Crystal record: Ni4Pt4Cu (I4/mmm)

This crystal was built from Ni8Cu (I4/mmm) by replacing 50% of the Ni by Pt in an ordered pattern.

How was it computed?
The geometry is from r2SCAN (VASP, 500 eV cutoff) under symmetry constraints. Values from PBEsol (Quantum ESPRESSO) and the machine-learned potential SevenNet-l3i5 follow a separate relaxation.

Computing times, on virtual CPUs of a shared Intel Xeon server
Method | k-points | One run
r2SCAN (VASP) | 9×9×9 | not given
r2SCAN (GPAW) | 9×9×9 | 22 min on 8 CPUs
PBEsol (Quantum ESPRESSO) | 9×9×9 | not given
SevenNet-l3i5 | n/a | under 1 s on 1 CPU
PBEsol+DMFT (w2dynamics) | 10×10×10 | not given
One run is the wall time to compute the 9-atom cell from scratch, at fixed geometry with those k-points, plus any analysis of its bands, orbitals and charges, which differs between methods. DMFT's k-points and times are for primitive cells, which can have fewer atoms, and one run covers its bands and all the iterations of its loop.

r2SCAN tends to overstate a metal's moments. The density of states is a broadened average over interpolated bands, and can be 20% or more from the value at the Fermi level itself. The spins were started parallel, and another order may lie lower.

What does the calculation predict?
Property | r2SCAN | PBEsol | SevenNet-l3i5
Formation energy (eV/atom) | −0.059 | −0.024 | −0.074
Spin moment per atom (μB) | 0.53 | 0.44 | n/a
Volume per atom (Å³) | 13.10 | 12.74 | 13.44
Bulk modulus (GPa) | n/a | n/a | 197
Density of states within 0.4 eV of E_F (states/eV per atom) | 1.05 | 1.45 | n/a

It has no band gap in r2SCAN, and the states at the Fermi level are mainly Ni d and Pt d. Dynamical mean-field theory (PBEsol+DMFT in w2dynamics; U = 8.5 eV and J = 0.93 eV on Ni d) describes the paramagnet at 600 K. Such results depend on U and J. The paramagnet is a Fermi liquid. It has a mass enhancement of 1.9 and no large unscreened d moment.

What is known of its stability?
At 0 K, SevenNet-l3i5 finds no imaginary vibration in a supercell of 72 atoms. Its r2SCAN energy of mixing from Ni8Cu and Pt8Cu in the I4/mmm structure is −42 meV/atom.

Where are the atoms?
The crystal is tetragonal (I4/mmm). Its primitive cell in POSCAR format:
Ni4Pt4Cu
1.0
-3.9864 3.9864 1.8548
3.9864 -3.9864 1.8548
3.9864 3.9864 -1.8548
Pt Ni Cu
4 4 1
Direct
0.3324 0.3324 0.6647
0.6676 0.6676 0.3353
0.3324 0.6676 0
0.6676 0.3324 0
0 0.3431 0.3431
0 0.6569 0.6569
0.3431 0 0.3431
0.6569 0 0.6569
0 0 0